Relaxed structures: BaPd2As2

One point defect at a time was put into BaPd2As2: As vacancy; Ba vacancy; B interstitial. The perfect cell has 25 atoms. Its lattice was held, and the atoms relaxed.

A neutral As vacancy in BaPd2As2 (I4/mmm), 25-atom cell, relaxed in PBE (VASP):
{"group": "I4", "cell": {"a": 10.114, "c": 10.642}, "sites": [["As", "2a", 0, 0, 0.034], ["As", "8c", 0.083, 0.7043, 0.2807], ["As", "8c", 0.1048, 0.7018, 0.5403], ["Ba", "2a", 0, 0, 0.4196], ["Ba", "8c", 0.0895, 0.7171, 0.8874], ["Pd", "4b", 0, 0.5, 0.1555], ["Pd", "8c", 0.1055, 0.1888, 0.1587], ["Pd", "8c", 0.1199, 0.2499, 0.6248]]}

A neutral Ba vacancy in BaPd2As2 (I4/mmm), 25-atom cell, relaxed in PBE (VASP):
{"group": "I4/m", "cell": {"a": 10.114, "c": 10.642}, "sites": [["As", "4e", 0, 0, 0.374], ["As", "16i", 0.1062, 0.6988, 0.1378], ["Ba", "8h", 0.105, 0.6961, 0.5], ["Pd", "4d", 0, 0.5, 0.25], ["Pd", "16i", 0.0915, 0.1965, 0.2482]]}

A neutral B interstitial in BaPd2As2 (I4/mmm), 25-atom cell, relaxed in PBE (VASP):
{"group": "I4/m", "cell": {"a": 10.114, "c": 10.642}, "sites": [["As", "4e", 0, 0, 0.3216], ["As", "16i", 0.0958, 0.7005, 0.1272], ["B", "2b", 0, 0, 0.5], ["Ba", "2a", 0, 0, 0], ["Ba", "8h", 0.0918, 0.7117, 0.5], ["Pd", "4d", 0, 0.5, 0.25], ["Pd", "16i", 0.112, 0.2235, 0.2335]]}
